Tetragonal Sr2MnHgO4 from first principles

This crystal was derived from Ba2MnHgO4 (P4/mmm; itself made from HgBa2CuO4 by substitution) by replacing Ba by Sr.

How was it computed?
The geometry is from PBE (VASP, 520 eV cutoff) under symmetry constraints. Values from the machine-learned potential PET-OMat-S follow a separate relaxation.

Computing times, on virtual CPUs of a shared server
Method | k-points | One run
PBE (VASP) | 4×4×3 | 3.6 min on 6 CPUs
PET-OMat-S | n/a | under 1 s on 1 CPU
One run is the wall time to compute the 16-atom cell from scratch, at fixed geometry with those k-points, plus any analysis of its bands, orbitals and charges, which differs between methods.

A machine-learned potential finds that this structure, once disturbed, distorts and gains at least 11 meV per atom. Spin-orbit coupling is left out of the properties listed below, though the crystal holds Hg. The formation energy's elemental references include antiferromagnetic fcc Mn. Bulk Sr2MnHgO4 was computed with one antiparallel order, which can lower its symmetry. At its relaxed geometry under PBE, the parallel order ends about 115 meV per magnetic atom higher, and no other order was tried.

Where are the atoms?
{"space_group": "P4/mmm (No. 123)", "abc_angstrom": [3.752, 3.752, 10.041], "angles": [90, 90, 90], "sites": [["O", "2g", 0, 0, 0.3031], ["O", "2e", 0, 0.5, 0.5], ["Mn", "1b", 0, 0, 0.5], ["Sr", "2h", 0.5, 0.5, 0.3156], ["Hg", "1a", 0, 0, 0]]}

Sr has 8 O at 2.64 to 2.66 Å; Mn has 6 O at 1.88 to 1.98 Å.

What does the calculation predict?
Band gap (eV): PBE gives 0.59
Formation energy (eV/atom): PBE gives −2.057
Volume per atom (Å³): PBE gives 17.67, PET-OMat-S gives 17.71
Bulk modulus (GPa): PET-OMat-S gives 33
Harmonic-mean electron mass (m_e): PBE gives 0.434

In PBE the gap is nearly direct; the valence edge is mainly O p and Mn d; the conduction edge is mainly Hg p.

What is known of its stability?
At 0 K, PET-OMat-S finds it unstable, with imaginary vibration at the zone centre (down to 103i cm⁻¹).